CsMg2Pb2As3 (Pmmm)

This crystal was modelled from CsMg2Cd2As3 (P-4m2) by relaxing it anew from a structure of space group Pmmm, then replacing Cd by Pb.

Method
VASP relaxed the cell in r2SCAN, with PBE PAW potentials (Mg, As, Cs_sv, Pb_d), a 450 eV cutoff, Gaussian smearing of 0.1 eV. A copy was also relaxed with PBEsol (VASP) and the machine-learned potential PET-MAD-S 1.6.

Computing times, on virtual CPUs of a shared Intel Xeon server
Method | k-points | One run
r2SCAN (VASP) | 9×9×4 | not given
r2SCAN (GPAW) | 9×9×4 | 6 min on 8 CPUs
PBEsol (VASP) | 9×9×4 | not given
rSCAN (VASP) | 9×9×4 | not given
rMGGAC (VASP) | 9×9×4 | not given
HSE12 (VASP) | 5×5×2 | not given
HSE06 (VASP) | 8×8×4 | not given
PET-MAD-S 1.6 | n/a | under 1 s on 1 CPU
One run is the wall time to compute the 8-atom cell from scratch, at fixed geometry with those k-points, plus any analysis of its bands, orbitals and charges, which differs between methods. HSE06 (VASP) takes its exact exchange from every second k-point along each axis.

A machine-learned potential finds that this structure, once disturbed, distorts and gains at least 71 meV per atom. The density of states is a broadened average over interpolated bands, and can be 20% or more from the value at the Fermi level itself.

Structure
The crystal is orthorhombic, Pmmm (No. 47), with a = 4.499 Å, b = 5.084 Å, c = 11.068 Å. Its sites are Mg 2r (0, 1/2, 0.3375); As 1c (0, 0, 1/2), 2t (1/2, 1/2, 0.2082); Pb 2s (1/2, 0, 0.3253); Cs 1a (0, 0, 0).

Properties
Method | Formation energy (eV/atom) | Volume per atom (Å³) | Density of states at E_F (states/eV per atom)
r2SCAN | −0.374 | 31.65 | 0.10
PBEsol | −0.266 | 30.39 | 0.15
PET-MAD-S 1.6 | −0.358 | 31.76 | n/a

It has no band gap in r2SCAN, and the states at the Fermi level are mainly Pb p and As p. It has none in HSE06 either.

Stability
At 0 K, PET-MAD-S 1.6 finds a vibration that is very soft or unstable.